Relaxed structures: NbO

Biaxial strain was applied to NbO in the (001) plane. Positive strain is tensile. The atoms and the rest of the lattice relaxed, so that the only stress is the imposed one.

NbO (Pm-3m), -2% biaxial strain in the (001) plane, relaxed in PBEsol:
{"group": "P4/mmm", "cell": {"a": 4.107, "c": 4.222}, "sites": [["Nb", "1c", 0.5, 0.5, 0], ["Nb", "2e", 0, 0.5, 0.5], ["O", "1b", 0, 0, 0.5], ["O", "2f", 0, 0.5, 0]]}

NbO (Pm-3m), -1% biaxial strain in the (001) plane, relaxed in PBEsol:
{"group": "P4/mmm", "cell": {"a": 4.149, "c": 4.206}, "sites": [["Nb", "1c", 0.5, 0.5, 0], ["Nb", "2e", 0, 0.5, 0.5], ["O", "1b", 0, 0, 0.5], ["O", "2f", 0, 0.5, 0]]}

NbO (Pm-3m), +1% biaxial strain in the (001) plane, relaxed in PBEsol:
{"group": "P4/mmm", "cell": {"a": 4.233, "c": 4.176}, "sites": [["Nb", "1c", 0.5, 0.5, 0], ["Nb", "2e", 0, 0.5, 0.5], ["O", "1b", 0, 0, 0.5], ["O", "2f", 0, 0.5, 0]]}

NbO (Pm-3m), +2% biaxial strain in the (001) plane, relaxed in PBEsol:
{"group": "P4/mmm", "cell": {"a": 4.275, "c": 4.161}, "sites": [["Nb", "1c", 0.5, 0.5, 0], ["Nb", "2e", 0, 0.5, 0.5], ["O", "1b", 0, 0, 0.5], ["O", "2f", 0, 0.5, 0]]}

NbO (Pm-3m), +2% biaxial strain in the (001) plane, other dimensions held, relaxed in PBEsol:
{"group": "P4/mmm", "cell": {"a": 4.275, "c": 4.191}, "sites": [["Nb", "1c", 0.5, 0.5, 0], ["Nb", "2e", 0, 0.5, 0.5], ["O", "1b", 0, 0, 0.5], ["O", "2f", 0, 0.5, 0]]}
